Relaxed structures: GdBi2O4Cl

In GdBi2O4Cl, one O atom in 16 was replaced by N or S. All runs used one cell of 32 atoms, in which the atoms and the lattice relaxed.

GdBi2O4Cl (P4/mmm), spin-polarized, relaxed in PBEsol (VASP):
{"group": "P4/mmm", "cell": {"a": 3.868, "c": 8.867}, "sites": [["Bi", "2h", 0.5, 0.5, 0.2834], ["Cl", "1b", 0, 0, 0.5], ["Gd", "1a", 0, 0, 0], ["O", "4i", 0, 0.5, 0.1582]]}

S substituting for O in GdBi2O4Cl (P4/mmm), 1 in 16, spin-polarized, relaxed in PBEsol (VASP):
32
Lattice="0 7.753 0 -7.9184 0 0 3.9592 3.8765 8.9447" pbc="T T T"
O -3.959 1.938 1.334
O 0 5.815 1.343
O -5.859 3.882 1.417
O -2.059 3.882 1.417
O -3.959 5.815 1.411
O -5.859 7.748 1.417
O -2.059 7.748 1.417
S 0 1.938 1.567
Bi -5.931 5.815 2.477
Bi -1.988 5.815 2.477
Bi -5.698 1.938 2.647
Bi -2.221 1.938 2.647
Cl -3.959 3.954 4.506
Cl -3.959 7.676 4.506
Cl 0 3.891 4.596
Cl 0 7.738 4.596
Bi -1.964 5.815 6.443
Bi 1.964 5.815 6.443
Bi -1.927 9.691 6.378
Bi 1.927 9.691 6.378
O -3.959 9.691 7.392
O -1.981 3.844 7.536
O 1.981 3.844 7.536
O -3.959 5.815 7.512
O 0 5.815 7.538
O -1.981 7.785 7.536
O 1.981 7.785 7.536
O 0 9.691 7.505
Gd -3.959 7.859 8.812
Gd -3.959 11.524 8.812
Gd 0 7.777 8.937
Gd 0 11.605 8.937
